Computed properties of BaTaNO2 (P4mm)

The starting structure is a calculated one from the Open Quantum Materials Database.

VASP relaxed the cell in HSE06, with PBE PAW potentials (N, O, Ba_sv_GW, Ta_pv), a 520 eV cutoff, Gaussian smearing of 0.02 eV, 25% exact exchange screened at 0.2 1/Å, and energies, forces and stresses corrected to twice the k-points along each axis by r2SCAN's change. A copy was also relaxed with r2SCAN (VASP).

Computing times, on virtual CPUs of a shared Intel Xeon server
Method | k-points | One run
HSE06 (VASP) | 4×4×4 | 6.8 min on 6 CPUs
r2SCAN (VASP) | 6×6×6 | 68 s on 1 CPU
MS0 (VASP) | 6×6×6 | 68 s on 1 CPU
SCAN (VASP) | 6×6×6 | 1.7 min on 1 CPU
RPA@r2SCAN (VASP) | n/a | 35 min on 8 CPUs
One run is the wall time to compute the 5-atom cell from scratch, at fixed geometry with those k-points, plus any analysis of its bands, orbitals and charges, which differs between methods. Semilocal runs correct the energies, forces and stresses of HSE06 (VASP) for a coarse k-mesh, and a single run's time leaves them out. The RPA's time for a cell covers about twenty starts of its program, on the primitive cell and several k-meshes, which count as one run.

A mobility here is the drift mobility that phonons alone allow, with no impurities, defects or alloy disorder; a Hall mobility can be 0.6 to 2 times that. It is from the Boltzmann equation at its own method's geometry, with bands fitted to a separate HSE06 run and spin–orbit coupling added. The phonons and couplings are PBEsol's, as the program for them takes no meta-GGA. The phonons are adjusted to match the speeds of sound and zone-centre vibrations of that method, and PBEsol's permittivity is lowered by a rule tuned to measured ones. In tests with r2SCAN the mobility was 0.7 to 1.2 times the highest measured one for the purest crystals (Si, Ge, GaAs and InP). Across 33 crystals this ratio was typically 1.3, as it was with PBEsol, and between 0.8 and 5 in four cases out of five. A change of under about 10% can be numerical. The HSE06 k-mesh is coarse, which can put its gap about 0.05 eV off.

The crystal is tetragonal (P4mm). Its primitive cell in extended XYZ format, in Å:
5
Lattice="4.0457 0 0 0 4.0457 0 0 0 4.3319" pbc="T T T"
N 2.023 2.023 0.213
O 2.023 0 2.306
O 0 2.023 2.306
Ba 0 0 4.29
Ta 2.023 2.023 2.051

Property | Method and value
Band gap (eV) | HSE06 gives 2.60, r2SCAN gives 1.74
Formation energy (eV/atom) | HSE06 gives −2.469, r2SCAN gives −2.647
Volume per atom (Å³) | HSE06 gives 14.18, r2SCAN gives 14.29
Electron mobility at 300 K (mean over directions), in cm²/(V s) | r2SCAN gives 56.0

In HSE06 the conduction edge is mainly Ta d. In VASP, PBEsol gives a band gap of 0.86 eV (while in Quantum ESPRESSO it gives 0.97 eV). Local-orbital LDA in the program SIESTA disagrees on the band gap, giving 0.61 eV. WC in the program GPAW disagrees on the band gap, giving 0.92 eV. The hybrid ωB97X in the program VASP has no result, as it relaxes the parent to another structure.

A sample of this composition has been made, with a cell that fits Pm-3m (quoted by Xu et al., 2020).

At 0 K, PBEsol in the program Quantum ESPRESSO finds no imaginary vibration at the zone centre. The RPA's numerical error is about 5 meV per atom in a crystal with a clear gap and 15 in one without, or at times three times that, so it doesn't resolve smaller differences. In RPA@r2SCAN (VASP), at the HSE06 geometry, this crystal's formation energy from the elements is −2.565 eV/atom.